Crystal record: La4CoZnO8 (Cmmm)

The starting structure is that of LiLa4CoO8 (Cmmm), with Li replaced by Zn.

VASP relaxed the atoms and the lattice in PBE+U, with PBE PAW potentials (O, Co, Zn, La), a 520 eV cutoff, Gaussian smearing of 0.05 eV, U = 3.32 eV on Co d and 4×3×3 k-points along the computed cell's own vectors. r2SCAN was run once at that geometry, with no U, from the same starting spins. The spins are collinear and spin–orbit coupling is left out, so no moment has an orbital part. An atom's moment is the part within a sphere round it, so the atoms' moments needn't add up to the cell's. In a test, such moments on V to Ni lay typically 0.2 to 0.4 μB from measured ordered moments. In a test, a search of spin orders like the one below ended with antiparallel spins for three in four known antiferromagnets, and with parallel ones for seven in eight ferromagnets.

Computing times, on virtual CPUs of a shared Intel Xeon server
Method | k-points | Work | Runs | Total CPU time
PBE+U (VASP) | 4×3×3 | 1 cell of 28 atoms, relaxed | 11 | 8.7 h
r2SCAN (VASP) | 4×3×3 | 1 cell of 28 atoms, fixed geometry | 1 | 3.9 h
A total includes any relaxation, mostly from another method's geometry, and further runs for band edges, spin states, other properties or references, whose cells and meshes can differ.

A machine-learned potential finds that the relaxed structure, once disturbed, distorts and gains about 17 meV per atom or more. The PBE+U formation energy is against the pure elements, each relaxed by the same method but with no U on Co. It includes the fitted corrections of Wang et al. (2021) that the Materials Project uses: −0.687 eV for each O and −1.638 eV for each Co. In a test on known compounds, such values lay typically 0.05 eV per atom from measured enthalpies, and over 0.18 in one case of ten. It doesn't show whether the crystal is stable against other compounds.

The crystal is orthorhombic (Cmmm). Its 28-atom cell in extended XYZ format, in Å:
28
Lattice="-2.7739 6.3643 0 -5.5477 0 -5.5479 -5.5477 0 5.5479" pbc="T T T"
O -5.548 4.034 -2.774
O -8.322 2.33 2.774
O -11.095 2.32 0
O -8.322 4.044 0
O -6.928 0 1.38
O -9.715 0 1.38
O -4.167 0 -1.38
O -1.381 0 -1.38
O -5.548 4.034 2.774
O -8.322 2.33 -2.774
O -5.548 2.32 0
O -2.774 4.044 0
O -1.381 0 1.38
O -4.167 0 1.38
O -9.715 0 -1.38
O -6.928 0 -1.38
Co 0 0 0
Co -5.548 0 0
Zn -2.774 0 -2.774
Zn -2.774 0 2.774
La -8.322 1.755 0
La -11.095 4.61 0
La -8.322 4.616 2.774
La -5.548 1.748 -2.774
La -2.774 1.755 0
La -5.548 4.61 0
La -8.322 4.616 -2.774
La -5.548 1.748 2.774

Spin moments in μB, in the same order of atoms:
PBE+U: 0.00 0.00 0.04 −0.04 −0.04 0.04 −0.04 0.04 0.00 0.00 −0.04 0.04 0.04 −0.04 0.04 −0.04 2.62 −2.62 0.00 0.00 −0.01 0.01 0.00 0.00 0.01 −0.01 0.00 0.00
r2SCAN: 0.00 0.00 0.04 −0.04 −0.05 0.05 −0.05 0.05 0.00 0.00 −0.04 0.04 0.05 −0.05 0.05 −0.05 2.56 −2.56 0.00 0.00 −0.01 0.01 0.00 0.00 0.01 −0.01 0.00 0.00

Property | Method and value
Net spin moment of the 28-atom cell | PBE+U gives 0.00 μB, r2SCAN gives 0.00 μB
Formation energy | PBE+U gives −3.109 eV/atom
Volume | PBE+U gives 13.99 Å³ per atom

In PBE+U the state given has antiparallel spins that cancel, and a gap at the computed k-points. Its spins started with sizes of 4 μB on Co. The cell was doubled to hold this order. The crystal was first relaxed from a start with parallel spins, and two other patterns of signs were then tried at that geometry. The lower lay 29 meV per atom of Co below the first state, so it was relaxed in its turn and is the one given. The first had parallel spins, with a net moment of 6.00 μB for this cell. An order that wasn't tried may lie lower. The relaxation kept the symmetry of the atoms and their starting spins. Any distortions of under 0.02 Å were then averaged out.